Relaxed structures: Pd3Si4

In Pd3Si4, a fraction x of the Pd atoms was replaced by Ni. Every composition used one cell of 7 atoms with 3 of these sites, and the atoms and the lattice relaxed.

NiPd2Si4 (C2/m), relaxed in PBEsol (VASP):
{"group": "C2/m", "cell": {"a": 11.441, "b": 3.538, "c": 5.01, "beta": 96.31}, "sites": [["Ni", "2a", 0, 0, 0], ["Pd", "4i", 0.1938, 0, 0.324], ["Si", "4i", 0.0356, 0.5, 0.2888], ["Si", "4i", 0.1763, 0, 0.8266]]}

Ni2PdSi4 (Cm), relaxed in PBEsol (VASP):
{"group": "Cm", "cell": {"a": 11.152, "b": 3.537, "c": 4.867, "beta": 99.3}, "sites": [["Ni", "2a", 0.001, 0, 0.9912], ["Ni", "2a", 0.3035, 0.5, 0.6849], ["Pd", "2a", 0.2022, 0, 0.3385], ["Si", "2a", 0.0399, 0.5, 0.2945], ["Si", "2a", 0.1834, 0, 0.8292], ["Si", "2a", 0.3255, 0.5, 0.1699], ["Si", "2a", 0.4445, 0, 0.692]]}

Ni3Si4 (C2/m), relaxed in GAM (VASP):
{"group": "C2/m", "cell": {"a": 10.91, "b": 3.426, "c": 4.622, "beta": 108.17}, "sites": [["Ni", "2a", 0, 0, 0], ["Ni", "4i", 0.217, 0, 0.3122], ["Si", "4i", 0.0677, 0.5, 0.3434], ["Si", "4i", 0.1595, 0, 0.7861]]}
